Computed properties of Sr2Ca2As2O (Imm2)

Sr2Ca2As2O was built from Sr2Ca2Sb2O (Imm2; itself made from Sr4Bi2O by substitution) by replacing Sb by As.

Method
Structure relaxed by PBEsol in our DFT code. Also run on that structure: the hybrid HSE06@PBE (GPAW). Relaxed separately: the machine-learned potential SevenNet-0 and r2SCAN (our DFT code).

Computing times, on virtual CPUs of a shared Intel Xeon (Granite Rapids) server
Method | k-points | One run
PBEsol (our DFT code) | 5×5×5 | 24 s on 1 CPU
r2SCAN (our DFT code) | 5×5×5 | 39 s on 1 CPU
HSE06@PBE (GPAW) | 3×3×3 | not given
SevenNet-0 | n/a | under 1 s on 1 CPU
One run is the wall time to compute the 7-atom cell from scratch, at fixed geometry with those k-points, plus any analysis of its bands, orbitals and charges, which differs between methods.

Structure
{"space_group": "Imm2 (No. 44)", "abc_angstrom": [4.589, 4.706, 15.882], "angles": [90, 90, 90], "sites": [["O", "2a", 0, 0, 0.9846], ["Ca", "2a", 0, 0, 0.8348], ["Ca", "2b", 0, 0.5, 0.4961], ["Sr", "2a", 0, 0, 0.1811], ["Sr", "2b", 0, 0.5, 0.0039], ["As", "2a", 0, 0, 0.3687], ["As", "2a", 0, 0, 0.6413]]}

Properties
Property | PBEsol | HSE06@PBE | SevenNet-0 | r2SCAN
Band gap (eV) | 1.00 | 1.91 | n/a | 1.47
Formation energy (eV/atom) | −1.682 | n/a | −1.665 | −1.885
Volume per atom (Å³) | 24.50 | n/a | 25.64 | 25.15
Bulk modulus (GPa) | 53 | n/a | 43 | 53
Harmonic-mean electron mass (m_e) | 0.254 | n/a | n/a | n/a
Harmonic-mean hole mass (m_e) | 0.31 | n/a | n/a | n/a
Shear modulus (GPa) | 34 | n/a | 19 | 36
Highest TO phonon at Γ (cm⁻¹) | 406 | n/a | 343 | 413

In PBEsol the gap is indirect.

Stability
At 0 K, PBEsol finds no imaginary vibration at the zone centre, though SevenNet-0 finds it unstable, with imaginary vibration in a supercell of 56 atoms (down to 25i cm⁻¹).